Relaxed structures: GaAl5N6

The amount of C in GaAl5N6 was varied, by putting it in place of one N atom (site 5 of 6) in cells of 36 and 12 atoms. In each cell the atoms and the lattice relaxed.

C substituting for N (site 5 of 6) in GaAl5N6 (P3m1), 5.56% C, spin-polarized, relaxed in PBE (Quantum ESPRESSO):
{"group": "P31m", "cell": {"a": 5.456, "c": 15.264}, "sites": [["Al", "1a", 0, 0, 0.1692], ["Al", "1a", 0, 0, 0.8359], ["Al", "2b", "1/3", "2/3", 0.1661], ["Al", "2b", "1/3", "2/3", 0.8323], ["Al", "3c", 0, 0.6589, 0.9972], ["Al", "3c", 0, 0.6654, 0.3317], ["Al", "3c", 0, 0.6678, 0.6697], ["C", "1a", 0, 0, 0.04], ["Ga", "1a", 0, 0, 0.4995], ["Ga", "2b", "1/3", "2/3", 0.5004], ["N", "1a", 0, 0, 0.3691], ["N", "1a", 0, 0, 0.7096], ["N", "2b", "1/3", "2/3", 0.0394], ["N", "2b", "1/3", "2/3", 0.3704], ["N", "2b", "1/3", "2/3", 0.7076], ["N", "3c", 0, 0.6627, 0.8718], ["N", "3c", 0, 0.6635, 0.2066], ["N", "3c", 0, 0.6674, 0.5445]]}

C substituting for N (site 5 of 6) in GaAl5N6 (P3m1), 16.7% C, relaxed in PBE (Quantum ESPRESSO):
12
Lattice="1.5719 -2.7227 0 -3.1439 0 0 0 0 -15.5937" pbc="T T T"
Al 0 -1.815 -15.414
N 0 -1.815 -13.512
Al 0 0 -12.905
N 0 0 -11.005
Al 0 -1.815 -10.396
N 0 -1.815 -8.498
Ga 0 0 -7.801
N 0 0 -5.828
Al 0 -1.815 -5.227
N 0 -1.815 -3.326
Al 0 0 -2.706
C 0 0 -0.687
